Relaxed structures: GeCr2SiTe6

One point defect at a time was put into GeCr2SiTe6: Cr vacancy (site 1 of 2); Cr vacancy (site 2 of 2); Te interstitial. The perfect cell has 30 atoms. Its lattice was held, and the atoms relaxed.

GeCr2SiTe6 (R3), spin-polarized, relaxed in rVV10:
{"group": "R3", "cell": {"a": 6.939, "c": 20.658}, "sites": [["Cr", "3a", 0, 0, 0.3343], ["Cr", "3a", 0, 0, 0.6655], ["Ge", "3a", 0, 0, 0.9431], ["Si", "3a", 0, 0, 0.0578], ["Te", "9b", 0.0027, 0.6276, 0.9159], ["Te", "9b", 0.0293, 0.3366, 0.4172]]}

A neutral Cr vacancy (site 1 of 2) in GeCr2SiTe6 (R3), 30-atom cell, spin-polarized, relaxed in rVV10:
29
Lattice="-3.4695 6.0093 0 3.4695 6.0093 0 0 0 -20.6585" pbc="T T T"
Si 0 0 -19.492
Te -0.958 6.028 -18.966
Te 2.198 8.175 -18.966
Te -1.24 9.834 -18.966
Te 0.877 1.989 -15.521
Te -2.185 4.255 -15.521
Te 1.308 5.774 -15.521
Ge 0 8.012 -14.951
Cr 0 0 -13.767
Cr 0 4.006 -13.801
Si 0 8.012 -12.581
Te -0.961 2.019 -12.047
Te 2.201 4.167 -12.047
Te -1.24 5.832 -12.047
Te 1.185 6.363 -8.615
Te -2.021 7.811 -8.615
Te 0.836 9.863 -8.615
Ge 0 4.006 -8.08
Cr 0 8.012 -6.711
Si 0 4.006 -5.658
Te -1.194 6.188 -5.065
Te 2.177 7.891 -5.065
Te -0.984 9.959 -5.065
Te 1.285 2.248 -1.774
Te -2.166 3.772 -1.774
Te 0.88 5.999 -1.774
Ge 0 0 -1.202
Cr 0 8.012 -0.069
Cr 0 4.006 -0.026

A neutral Cr vacancy (site 2 of 2) in GeCr2SiTe6 (R3), 30-atom cell, spin-polarized, relaxed in rVV10:
29
Lattice="-3.4695 6.0093 0 3.4695 6.0093 0 0 0 -20.6585" pbc="T T T"
Cr 0 4.006 -20.599
Cr 0 8.012 -20.64
Si 0 0 -19.448
Te -0.969 6.023 -18.895
Te 2.207 8.168 -18.895
Te -1.238 9.846 -18.895
Te 0.871 2.063 -15.584
Te -2.118 4.223 -15.584
Te 1.247 5.732 -15.584
Ge 0 8.012 -14.965
Cr 0 4.006 -13.87
Si 0 8.012 -12.543
Te -0.962 2.142 -12.035
Te 2.096 4.105 -12.035
Te -1.134 5.771 -12.035
Te 1.286 6.261 -8.632
Te -2.16 7.774 -8.632
Te 0.874 10.002 -8.632
Ge 0 4.006 -8.069
Cr 0 0 -6.912
Cr 0 8.012 -6.878
Si 0 4.006 -5.698
Te -1.267 6.168 -5.156
Te 2.231 7.837 -5.156
Te -0.964 10.032 -5.156
Te 1.289 2.264 -1.702
Te -2.154 3.761 -1.702
Te 0.865 5.994 -1.702
Ge 0 0 -1.161

A neutral Te interstitial in GeCr2SiTe6 (R3), 30-atom cell, spin-polarized, relaxed in rVV10:
31
Lattice="-3.4695 6.0093 0 3.4695 6.0093 0 0 0 -20.6585" pbc="T T T"
Cr 0.065 4.465 -20.1
Cr 0.284 8.349 -20.128
Si 0.203 0.458 -19.331
Te 2.464 4.313 -18.576
Te -1.042 2.486 -18.478
Te -0.883 6.43 -18.475
Te 0.887 1.962 -15.407
Te -2.19 4.236 -15.417
Te 1.301 5.754 -15.41
Ge 0.003 7.991 -14.876
Cr -0.005 3.963 -13.744
Cr -0.008 11.982 -13.696
Si -0.008 7.961 -12.523
Te -0.977 1.971 -12.01
Te 2.186 4.109 -12.028
Te -1.244 5.768 -12.039
Te 1.052 5.775 -8.875
Te -2.395 7.263 -8.896
Te 0.653 9.502 -8.878
Ge -0.217 3.501 -8.375
Cr -0.263 7.503 -7.176
Cr -0.228 11.507 -7.211
Si -0.208 3.456 -6.023
Te -1.467 5.592 -5.479
Te 1.942 7.309 -5.53
Te -1.177 9.536 -5.452
Te 0.682 1.597 -3.031
Te -1.881 3.946 -1.28
Te 0.764 6.385 -1.267
Ge -0.037 0.08 -1.05
Te 1.74 3.11 -0.983
